KNaTaAsO6 (F-43m)

This crystal was derived from Li2TaNbO6 (R3; itself made from LiNbO3 by substitution) by replacing Nb by As, then replacing Li by Na, then replacing 50% of the Na by K in an ordered pattern.

PBE: plane-wave DFT, gave the structure
HSE06: hybrid DFT, at the PBE geometry
MACE-MPA-0: machine-learned potential, relaxed for itself

Computing times, on virtual CPUs of a shared Intel Xeon (Granite Rapids) server
Method | k-points | One run
PBE | 6×6×6 | 94 s on 1 CPU
r2SCAN | 6×6×6 | 22 s on 1 CPU
HSE06 | 4×4×4 | 4.6 min on 1 CPU
MACE-MPA-0 | n/a | under 1 s on 1 CPU
One run is the wall time to compute the 10-atom cell from scratch, at fixed geometry with those k-points, plus any analysis of its bands, orbitals and charges, which differs between methods.

Property | PBE | HSE06 | MACE-MPA-0
Band gap (eV) | 2.02 | 3.65 | n/a
Formation energy (eV/atom) | −1.943 | n/a | −2.113
Volume per atom (Å³) | 11.45 | n/a | 11.58
Bulk modulus (GPa) | 180 | n/a | 171
Harmonic-mean electron mass (m_e) | 0.362 | n/a | n/a

In PBE the gap is nearly direct; the valence edge is mainly O p; the conduction edge is mainly As s, Ta d and O p.

At 0 K, PBE finds no imaginary vibration at the zone centre. Its PBE energy of mixing from Na2TaAsO6 and K2TaAsO6 in the R-3 structure is +10 meV/atom.

The crystal is cubic (F-43m). Its primitive cell in JSON:
{"lattice_angstrom": [[2.7254, -1.5735, -4.4506], [-2.7254, -1.5735, -4.4506], [0.0, 3.147, -4.4506]], "species": ["K", "Na", "O", "O", "O", "O", "O", "O", "As", "Ta"], "fractional": [[0.7556, 0.7556, 0.7556], [0.2556, 0.2556, 0.2556], [0.2471, 0.7642, 0.7642], [0.7642, 0.7642, 0.2471], [0.7642, 0.2471, 0.7642], [0.2471, 0.2471, 0.7642], [0.7642, 0.2471, 0.2471], [0.2471, 0.7642, 0.2471], [0.0056, 0.0056, 0.0056], [0.5056, 0.5056, 0.5056]]}